Relaxed structures: Hf5N5O2

One point defect at a time was put into Hf5N5O2: N vacancy (site 2 of 3); N vacancy (site 3 of 3). The perfect cell has 36 atoms. Its lattice was held, and the atoms relaxed.

Hf5N5O2 (C2/m), relaxed in PBE:
{"group": "C2/m", "cell": {"a": 10.443, "b": 3.078, "c": 9.149, "beta": 105.47}, "sites": [["Hf", "2a", 0, 0, 0], ["Hf", "4i", 0.1127, 0, 0.4235], ["Hf", "4i", 0.2039, 0.5, 0.8097], ["N", "2d", 0, 0.5, 0.5], ["N", "4i", 0.1564, 0.5, 0.0532], ["N", "4i", 0.237, 0.5, 0.3528], ["O", "4i", 0.0451, 0, 0.7871]]}

A neutral N vacancy (site 2 of 3) in Hf5N5O2 (C2/m), 36-atom cell, relaxed in PBE:
35
Lattice="5.2213 4.6166 -0.0007 -5.2213 4.6166 0.0007 -2.4388 0 8.8177" pbc="T T T"
Hf -5.223 4.617 0.012
N 1.487 1.567 0.477
N 1.487 7.666 0.477
Hf -2.612 4.617 1.629
Hf 2.659 3.024 1.764
Hf 2.659 6.209 1.764
O -0.982 3.091 1.889
O 4.227 4.617 1.877
O -0.982 6.142 1.889
N 1.615 4.617 2.987
N -3.585 3.084 3.119
N -3.585 6.149 3.119
Hf 0.155 3.086 3.735
Hf -5.047 4.617 3.725
Hf 0.155 6.147 3.735
N -1.229 1.537 4.379
N -1.229 7.696 4.379
N -1.192 4.617 4.452
Hf -2.567 3.09 5.1
Hf 2.663 4.617 5.064
Hf -2.567 6.143 5.1
N 1.181 3.086 5.693
N -4.068 4.617 5.708
N 1.181 6.147 5.693
O -6.694 4.617 6.929
O -1.439 3.11 6.972
O -1.439 6.123 6.972
Hf -5.079 3.08 7.138
Hf 0.182 4.617 7.081
Hf -5.079 6.153 7.138
N -3.968 1.54 8.346
N -3.968 7.694 8.346
N -3.944 4.617 8.364
Hf -2.51 3.005 8.805
Hf -2.51 6.229 8.805

A neutral N vacancy (site 3 of 3) in Hf5N5O2 (C2/m), 36-atom cell, relaxed in PBE:
35
Lattice="5.2213 4.6166 -0.0007 -5.2213 4.6166 0.0007 -2.4388 0 8.8177" pbc="T T T"
Hf -5.212 4.617 0.026
N 1.513 1.53 0.448
N 1.513 7.703 0.448
N 1.464 4.617 0.633
Hf 2.644 3.033 1.597
Hf 2.644 6.2 1.597
Hf -2.587 4.617 1.717
O -0.97 3.087 1.875
O 4.218 4.617 1.886
O -0.97 6.146 1.875
N -3.607 3.044 3.095
N -3.607 6.189 3.095
Hf -5.078 4.617 3.709
Hf 0.099 3.025 3.755
Hf 0.099 6.208 3.755
N -1.216 1.543 4.44
N -1.248 4.617 4.361
N -1.216 7.69 4.44
Hf -2.602 3.082 5.074
Hf 2.673 4.617 5.116
Hf -2.602 6.151 5.074
N 1.163 3.092 5.704
N -4.062 4.617 5.704
N 1.163 6.141 5.704
O -1.427 3.104 6.946
O -6.68 4.617 6.943
O -1.427 6.129 6.946
Hf -5.061 3.084 7.144
Hf 0.184 4.617 7.1
Hf -5.061 6.149 7.144
N -3.938 4.617 8.337
N -3.949 1.53 8.352
N -3.949 7.703 8.352
Hf -2.43 3.092 8.812
Hf -2.43 6.141 8.812
